Computed properties of MoZr2Se3Te3 (Cm)

MoZr2Se3Te3 was built from HfZr2Se3Te3 (Cm; itself made from ZrSe2 by substitution) by replacing Hf by Mo.

Method
The geometry is from r2SCAN+rVV10 (500 eV cutoff) under symmetry constraints. Single-point runs followed with the hybrid HSE06. Values from rVV10 follow a separate relaxation.

Computing times, on virtual CPUs of a shared AMD EPYC server
Method | k-points | One run
r2SCAN+rVV10 | 8×8×4 | 2.5 min on 4 CPUs
rVV10 | 8×8×4 | 2.3 min on 2 CPUs
r2SCAN | 8×8×4 | 2.8 min on 4 CPUs
HSE06 | 8×8×4 | 2.5 min on 16 CPUs
One run is the wall time to compute the 9-atom cell from scratch, at fixed geometry with those k-points, plus any analysis of its bands, orbitals and charges, which differs between methods.

A machine-learned potential finds that this structure, once disturbed, distorts and gains at least 25 meV per atom. r2SCAN+rVV10 tends to overstate a metal's moments. HSE06 tends to make a metal's bands too wide and its moments too large, so a GGA is often nearer to measurement. The density of states is a broadened average over interpolated bands, and can be 20% or more from the value at the Fermi level itself. Bulk MoZr2Se3Te3 was computed with parallel spins. At its relaxed geometry under rVV10, the lower of two antiparallel starts ends about 25 meV per magnetic atom lower, so the moment, gap and stability given are not the ground state's.

Structure
Monoclinic, Cm (No. 8), with a = 14.550 Å, b = 3.830 Å, c = 9.358 Å, β = 109.6°
Se 2a (0.8024, 0, 0.842), 2a (0.8611, 0, 0.496), 2a (0.4754, 0, 0.187)
Zr 2a (0.9883, 0, 0.997), 2a (0.6737, 0, 0.343)
Te 2a (0.2063, 0, 0.133), 2a (0.5336, 0, 0.797), 2a (0.1280, 0, 0.537)
Mo 2a (0.3312, 0, 0.669)

Stability
At 0 K, r2SCAN+rVV10 finds no imaginary vibration at the zone centre.

Properties
Formation energy (eV/atom): r2SCAN+rVV10 gives −0.931, rVV10 gives −0.719
Spin moment per atom (μB): r2SCAN+rVV10 gives 0.25, HSE06 gives 0.26, rVV10 gives 0.22
Volume per atom (Å³): r2SCAN+rVV10 gives 27.30, rVV10 gives 27.66
Bulk modulus (GPa): rVV10 gives 27
Density of states at E_F (states/eV per atom): r2SCAN+rVV10 gives 0.33, HSE06 gives 0.25, rVV10 gives 0.49

It has no band gap in r2SCAN+rVV10. It has none in HSE06 either.